Crystal record: Au2Cu2Ga (C2/m)

This crystal was derived from Au2Cu2Al (C2/m) by replacing Al by Ga.

r2SCAN: meta-GGA DFT, gave the structure
HSE06: hybrid DFT, relaxed for itself
PBEsol: plane-wave DFT, relaxed for itself
PET-OMAD-S: machine-learned potential, relaxed for itself

Computing times, on virtual CPUs of a shared AMD EPYC server
Method | k-points | One run
r2SCAN | 12×12×9 | 1.9 min on 1 CPU
PBEsol | 12×12×9 | 86 s on 1 CPU
r2SCAN+D4 | 12×12×9 | 67 s on 1 CPU
HSE06 | 10×10×7 | 88 s on 8 CPUs
PET-OMAD-S | n/a | under 1 s on 1 CPU
One run is the wall time to compute the 5-atom cell from scratch, at fixed geometry with those k-points, plus any analysis of its bands, orbitals and charges, which differs between methods.

HSE06 tends to make a metal's bands too wide and its moments too large, so a GGA is often nearer to measurement. The density of states is a broadened average over interpolated bands, and can be 20% or more from the value at the Fermi level itself.

The crystal is monoclinic (C2/m). Its primitive cell in JSON:
{"lattice_angstrom": [[-1.9714, -4.1436, 0.0137], [1.9714, -4.1436, 0.0137], [0.0, 3.827, 4.4719]], "species": ["Ga", "Cu", "Cu", "Au", "Au"], "fractional": [[0.0, 0.0, 0.0], [0.1867, 0.1867, 0.5728], [0.8133, 0.8133, 0.4272], [0.4087, 0.4087, 0.1989], [0.5913, 0.5913, 0.8011]]}

At 0 K, r2SCAN finds no imaginary vibration at the zone centre, though PET-OMAD-S finds a vibration that is very soft or unstable.

Property | Method and value
Formation energy (eV/atom) | r2SCAN gives −0.088, HSE06 gives −0.146, PBEsol gives −0.117, PET-OMAD-S gives −0.117
Volume per atom (Å³) | r2SCAN gives 14.65, HSE06 gives 14.89, PBEsol gives 14.38, PET-OMAD-S gives 14.36
Bulk modulus (GPa) | PBEsol gives 154, PET-OMAD-S gives 137
Density of states at E_F (states/eV per atom) | r2SCAN gives 0.25, HSE06 gives 0.21, PBEsol gives 0.27
Shear modulus (GPa) | PBEsol gives 37, PET-OMAD-S gives 27
Debye temperature from elasticity (K) | PBEsol gives 227, PET-OMAD-S gives 194

It has no band gap in r2SCAN. It has none in HSE06 either.